Relaxed structures: TaNbP2

In TaNbP2, one Ta atom in 9 was replaced by Ti or Zr. All runs used one cell of 36 atoms, in which the atoms and the lattice relaxed.

TaNbP2 (Imm2), relaxed in r2SCAN (VASP):
{"group": "Imm2", "cell": {"a": 3.32, "b": 3.332, "c": 11.471}, "sites": [["Nb", "2b", 0, 0.5, 0.7498], ["P", "2a", 0, 0, 0.0826], ["P", "2b", 0, 0.5, 0.3333], ["Ta", "2a", 0, 0, 0.4995]]}

Ti substituting for Ta in TaNbP2 (Imm2), 1 in 9, relaxed in r2SCAN (VASP):
{"group": "Imm2", "cell": {"a": 9.962, "b": 10.004, "c": 11.435}, "sites": [["Nb", "2b", 0, 0.5, 0.2504], ["Nb", "4c", 0.1669, 0, 0.7504], ["Nb", "4d", 0, 0.1671, 0.2505], ["Nb", "8e", 0.1665, 0.3327, 0.7502], ["P", "2a", 0, 0, 0.9176], ["P", "2b", 0, 0.5, 0.6668], ["P", "4c", 0.1664, 0, 0.1674], ["P", "4c", 0.1671, 0.5, 0.4175], ["P", "4d", 0, 0.166, 0.6646], ["P", "4d", 0, 0.3331, 0.9174], ["P", "8e", 0.1666, 0.1655, 0.418], ["P", "8e", 0.167, 0.3338, 0.1668], ["Ta", "4c", 0.1667, 0.5, 0.0004], ["Ta", "4d", 0, 0.3333, 0.5003], ["Ta", "8e", 0.1668, 0.1668, 0.0004], ["Ti", "2a", 0, 0, 0.4995]]}

Zr substituting for Ta in TaNbP2 (Imm2), 1 in 9, relaxed in r2SCAN (VASP):
{"group": "Imm2", "cell": {"a": 9.989, "b": 10.039, "c": 11.485}, "sites": [["Nb", "2b", 0, 0.5, 0.2502], ["Nb", "4c", 0.1671, 0, 0.751], ["Nb", "4d", 0, 0.1684, 0.2494], ["Nb", "8e", 0.1664, 0.3335, 0.7502], ["P", "2a", 0, 0, 0.9171], ["P", "2b", 0, 0.5, 0.6669], ["P", "4c", 0.1655, 0, 0.1676], ["P", "4c", 0.1672, 0.5, 0.4176], ["P", "4d", 0, 0.1699, 0.6688], ["P", "4d", 0, 0.333, 0.9176], ["P", "8e", 0.1673, 0.3341, 0.1662], ["P", "8e", 0.1697, 0.1706, 0.4163], ["Ta", "4c", 0.1666, 0.5, 0.9998], ["Ta", "4d", 0, 0.3344, 0.5007], ["Ta", "8e", 0.1657, 0.1658, 0.0008], ["Zr", "2a", 0, 0, 0.4997]]}
